Relaxed structures: Ti4W

Films of Ti4W with (001) faces were cut to different thicknesses. Each has the bulk's composition, and bare surfaces. Indices refer to the conventional cell of the ordered crystal (P21/m). On the cubic axes of the simpler crystal in which Ti and W aren't told apart, (001) is of the type {332}. The in-plane lattice was held at the bulk's, and all atoms relaxed.

The (001) surface of Ti4W (P21/m), 6.9 Å film, relaxed in r2SCAN:
10
Lattice="5.212 0 0 0 4.6031 0 0 0 18.8637" pbc="T T F"
Ti 0.683 1.151 6.622
Ti 2.585 3.452 7.075
Ti 3.661 1.151 8.1
Ti 5.155 3.452 8.124
W 1.193 1.151 9.139
W 2.582 3.452 9.725
Ti 3.831 1.151 10.74
Ti 0.113 3.452 10.763
Ti 1.189 1.151 11.788
Ti 3.091 3.452 12.242

The (001) surface of Ti4W (P21/m), 6.9 Å film, relaxed in PBEsol:
10
Lattice="5.1525 0 0 0 4.5773 0 0 0 18.8637" pbc="T T F"
Ti 0.699 1.144 6.671
Ti 2.43 3.433 7.144
Ti 3.437 1.144 7.87
Ti 4.961 3.433 8.318
W 1.145 1.144 9.127
W 2.586 3.433 9.737
Ti 3.923 1.144 10.546
Ti 0.294 3.433 10.993
Ti 1.301 1.144 11.72
Ti 3.032 3.433 12.192

The (001) surface of Ti4W (P21/m), 13.8 Å film, relaxed in r2SCAN:
20
Lattice="5.212 0 0 0 4.6031 0 0 0 25.7533" pbc="T T F"
Ti 0.557 1.151 6.632
Ti 2.437 3.452 7.057
Ti 3.418 1.151 7.951
Ti 4.987 3.452 8.307
W 1.13 1.151 9.062
W 2.578 3.452 9.722
Ti 4.069 1.151 10.52
Ti 0.271 3.452 11.237
Ti 1.534 1.151 11.6
Ti 2.953 3.452 12.409
Ti 4.596 1.151 13.344
Ti 0.803 3.452 14.153
Ti 2.065 1.151 14.516
Ti 3.48 3.452 15.233
W 4.971 1.151 16.032
W 1.207 3.452 16.692
Ti 2.561 1.151 17.446
Ti 4.13 3.452 17.802
Ti 5.111 1.151 18.696
Ti 1.78 3.452 19.121

The (001) surface of Ti4W (P21/m), 13.8 Å film, relaxed in PBEsol:
20
Lattice="5.1525 0 0 0 4.5773 0 0 0 25.7533" pbc="T T F"
Ti 0.651 1.144 6.684
Ti 2.436 3.433 7.138
Ti 3.421 1.144 7.928
Ti 4.97 3.433 8.365
W 1.168 1.144 9.115
W 2.584 3.433 9.761
Ti 4.034 1.144 10.526
Ti 0.291 3.433 11.212
Ti 1.525 1.144 11.666
Ti 2.949 3.433 12.398
Ti 4.513 1.144 13.356
Ti 0.785 3.433 14.087
Ti 2.019 1.144 14.541
Ti 3.428 3.433 15.227
W 4.879 1.144 15.992
W 1.142 3.433 16.638
Ti 2.493 1.144 17.389
Ti 4.041 3.433 17.826
Ti 5.026 1.144 18.615
Ti 1.659 3.433 19.07

The (001) surface of Ti4W (P21/m), 20.7 Å film, relaxed in r2SCAN:
30
Lattice="5.212 0 0 0 4.6031 0 0 0 32.6429" pbc="T T F"
Ti 0.656 1.151 6.513
Ti 2.555 3.452 6.979
Ti 3.575 1.151 7.881
Ti 5.154 3.452 8.151
W 1.253 1.151 9.021
W 2.735 3.452 9.561
Ti 4.168 1.151 10.491
Ti 0.503 3.452 10.894
Ti 1.579 1.151 11.874
Ti 3.171 3.452 12.244
Ti 4.312 1.151 13.393
Ti 0.713 3.452 13.735
Ti 1.815 1.151 14.728
Ti 3.449 3.452 15.239
W 4.899 1.151 16.063
W 1.212 3.452 16.58
Ti 2.662 1.151 17.404
Ti 4.296 3.452 17.915
Ti 0.186 1.151 18.908
Ti 1.799 3.452 19.25
Ti 2.94 1.151 20.399
Ti 4.532 3.452 20.769
Ti 0.396 1.151 21.749
Ti 1.943 3.452 22.152
W 3.376 1.151 23.082
W 4.857 3.452 23.622
Ti 0.957 1.151 24.491
Ti 2.536 3.452 24.762
Ti 3.556 1.151 25.664
Ti 0.243 3.452 26.129

The (001) surface of Ti4W (P21/m), 20.7 Å film, relaxed in PBEsol:
30
Lattice="5.1525 0 0 0 4.5773 0 0 0 32.6429" pbc="T T F"
Ti 0.742 1.144 6.654
Ti 2.525 3.433 7.142
Ti 3.531 1.144 7.912
Ti 5.087 3.433 8.32
W 1.267 1.144 9.13
W 2.697 3.433 9.709
Ti 4.138 1.144 10.536
Ti 0.461 3.433 11.064
Ti 1.592 1.144 11.857
Ti 3.097 3.433 12.337
Ti 4.363 1.144 13.403
Ti 0.731 3.433 13.877
Ti 1.883 1.144 14.689
Ti 3.414 3.433 15.262
W 4.883 1.144 16.039
W 1.159 3.433 16.604
Ti 2.627 1.144 17.381
Ti 4.158 3.433 17.954
Ti 0.157 1.144 18.766
Ti 1.678 3.433 19.24
Ti 2.944 1.144 20.306
Ti 4.449 3.433 20.786
Ti 0.427 1.144 21.579
Ti 1.903 3.433 22.107
W 3.344 1.144 22.934
W 4.774 3.433 23.513
Ti 0.954 1.144 24.323
Ti 2.51 3.433 24.731
Ti 3.516 1.144 25.501
Ti 0.147 3.433 25.989
